Tl4AgInH8 (Cmmm)

Tl4AgInH8 was derived from Cs4AgInH8 (Cmmm; itself made from Cs2PdH4 by substitution) by replacing Cs by Tl.

How was it computed?
Structure relaxed by PBE in the program VASP.

Computing times, on virtual CPUs of a shared server
Method | k-points | One run
PBE (VASP) | 6×6×4 | 2.8 min on 2 CPUs
r2SCAN+rVV10 (VASP) | 6×6×4 | 3.4 min on 6 CPUs
HSE06 (VASP) | 3×3×2 | 4 min on 8 CPUs
One run is the wall time to compute the 14-atom cell from scratch, at fixed geometry with those k-points, plus any analysis of its bands, orbitals and charges, which differs between methods.

A machine-learned potential finds that this structure, once disturbed, distorts and gains at least 125 meV per atom. The density of states is a broadened average over interpolated bands, and can be 20% or more from the value at the Fermi level itself.

Where are the atoms?
data_Tl4AgInH8
_symmetry_space_group_name_H-M 'Cmmm'
_symmetry_Int_Tables_number 65
_cell_length_a 7.284
_cell_length_b 7.947
_cell_length_c 9.287
_cell_angle_alpha 90
_cell_angle_beta 90
_cell_angle_gamma 90
loop_
_atom_site_label
_atom_site_fract_x
_atom_site_fract_y
_atom_site_fract_z
H1 0 0.2269 0
H2 0 0 0.2136
H3 0 0.5 0.3133
H4 0.2606 0 0.5
Ag1 0 0.5 0.5
In1 0 0 0
Tl1 0.25 0.25 0.2786

What does the calculation predict?
Method | Formation energy (eV/atom) | Volume per atom (Å³) | Density of states within 0.4 eV of E_F (states/eV per atom)
PBE | 0.429 | 19.20 | 0.21

It has no band gap in PBE. Local-orbital WC in the program SIESTA disagrees on the volume per atom, giving 17.36 Å³. The machine-learned potential PET-OMAD-S has no result, as it relaxes the crystal to another structure.

What is known of its stability?
In PBE it is unstable against its elements.